Relaxed structures: CaLa2Zn3

In CaLa2Zn3, every Ca atom was replaced by Sc, Sr or Ba. Each began in the structure of CaLa2Zn3, and the atoms and the lattice relaxed within its symmetry.

CaLa2Zn3 (P4/mmm), relaxed in N12 (VASP):
{"group": "P4/mmm", "cell": {"a": 3.715, "c": 11.07}, "sites": [["Ca", "1a", 0, 0, 0], ["La", "2g", 0, 0, 0.3336], ["Zn", "1d", 0.5, 0.5, 0.5], ["Zn", "2h", 0.5, 0.5, 0.1655]]}

CaLa2Zn3 (P4/mmm), relaxed in LDA (CP2K):
{"group": "P4/mmm", "cell": {"a": 3.65, "c": 10.876}, "sites": [["Ca", "1a", 0, 0, 0], ["La", "2g", 0, 0, 0.3311], ["Zn", "1d", 0.5, 0.5, 0.5], ["Zn", "2h", 0.5, 0.5, 0.1628]]}

ScLa2Zn3 (P4/mmm), relaxed in PBEsol (our DFT code):
{"group": "P4/mmm", "cell": {"a": 3.461, "c": 11.225}, "sites": [["La", "2g", 0, 0, 0.318], ["Sc", "1a", 0, 0, 0], ["Zn", "1d", 0.5, 0.5, 0.5], ["Zn", "2h", 0.5, 0.5, 0.1281]]}

ScLa2Zn3 (P4/mmm), relaxed in N12 (VASP):
{"group": "P4/mmm", "cell": {"a": 3.52, "c": 11.179}, "sites": [["La", "2g", 0, 0, 0.3185], ["Sc", "1a", 0, 0, 0], ["Zn", "1d", 0.5, 0.5, 0.5], ["Zn", "2h", 0.5, 0.5, 0.1272]]}

ScLa2Zn3 (P4/mmm), relaxed in HSE06 (our DFT code):
{"group": "P4/mmm", "cell": {"a": 3.549, "c": 11.444}, "sites": [["La", "2g", 0, 0, 0.318], ["Sc", "1a", 0, 0, 0], ["Zn", "1d", 0.5, 0.5, 0.5], ["Zn", "2h", 0.5, 0.5, 0.1277]]}

ScLa2Zn3 (P4/mmm), relaxed in LDA (CP2K):
{"group": "P4/mmm", "cell": {"a": 3.455, "c": 11.043}, "sites": [["La", "2g", 0, 0, 0.317], ["Sc", "1a", 0, 0, 0], ["Zn", "1d", 0.5, 0.5, 0.5], ["Zn", "2h", 0.5, 0.5, 0.1248]]}

SrLa2Zn3 (P4/mmm), relaxed in PBEsol (our DFT code):
{"group": "P4/mmm", "cell": {"a": 3.742, "c": 11.175}, "sites": [["La", "2g", 0, 0, 0.3396], ["Sr", "1a", 0, 0, 0], ["Zn", "1d", 0.5, 0.5, 0.5], ["Zn", "2h", 0.5, 0.5, 0.1831]]}

SrLa2Zn3 (P4/mmm), relaxed in N12 (VASP):
{"group": "P4/mmm", "cell": {"a": 3.779, "c": 11.302}, "sites": [["La", "2g", 0, 0, 0.3396], ["Sr", "1a", 0, 0, 0], ["Zn", "1d", 0.5, 0.5, 0.5], ["Zn", "2h", 0.5, 0.5, 0.1832]]}

SrLa2Zn3 (P4/mmm), relaxed in HSE06 (our DFT code):
{"group": "P4/mmm", "cell": {"a": 3.83, "c": 11.509}, "sites": [["La", "2g", 0, 0, 0.3414], ["Sr", "1a", 0, 0, 0], ["Zn", "1d", 0.5, 0.5, 0.5], ["Zn", "2h", 0.5, 0.5, 0.1856]]}

BaLa2Zn3 (P4/mmm), relaxed in N12 (VASP):
{"group": "P4/mmm", "cell": {"a": 3.818, "c": 11.519}, "sites": [["Ba", "1a", 0, 0, 0], ["La", "2g", 0, 0, 0.3435], ["Zn", "1d", 0.5, 0.5, 0.5], ["Zn", "2h", 0.5, 0.5, 0.1942]]}

BaLa2Zn3 (P4/mmm), relaxed in HSE06 (our DFT code):
{"group": "P4/mmm", "cell": {"a": 3.87, "c": 11.753}, "sites": [["Ba", "1a", 0, 0, 0], ["La", "2g", 0, 0, 0.3452], ["Zn", "1d", 0.5, 0.5, 0.5], ["Zn", "2h", 0.5, 0.5, 0.1974]]}

SrLa2Zn3 (P4/mmm), held on the lattice of CaLa2Zn3, relaxed in r2SCAN (our DFT code):
{"group": "P4/mmm", "cell": {"a": 3.736, "c": 11.137}, "sites": [["La", "2g", 0, 0, 0.339], ["Sr", "1a", 0, 0, 0], ["Zn", "1d", 0.5, 0.5, 0.5], ["Zn", "2h", 0.5, 0.5, 0.181]]}

SrLa2Zn3 (P4/mmm), held on the lattice of CaLa2Zn3, relaxed in PBEsol (our DFT code):
{"group": "P4/mmm", "cell": {"a": 3.68, "c": 10.957}, "sites": [["La", "2g", 0, 0, 0.3384], ["Sr", "1a", 0, 0, 0], ["Zn", "1d", 0.5, 0.5, 0.5], ["Zn", "2h", 0.5, 0.5, 0.18]]}

SrLa2Zn3 (P4/mmm), held on the lattice of CaLa2Zn3, relaxed in N12 (VASP):
{"group": "P4/mmm", "cell": {"a": 3.715, "c": 11.067}, "sites": [["La", "2g", 0, 0, 0.3385], ["Sr", "1a", 0, 0, 0], ["Zn", "1d", 0.5, 0.5, 0.5], ["Zn", "2h", 0.5, 0.5, 0.1801]]}

SrLa2Zn3 (P4/mmm), held on the lattice of CaLa2Zn3, relaxed in HSE06 (our DFT code):
{"group": "P4/mmm", "cell": {"a": 3.77, "c": 11.268}, "sites": [["La", "2g", 0, 0, 0.3404], ["Sr", "1a", 0, 0, 0], ["Zn", "1d", 0.5, 0.5, 0.5], ["Zn", "2h", 0.5, 0.5, 0.1832]]}
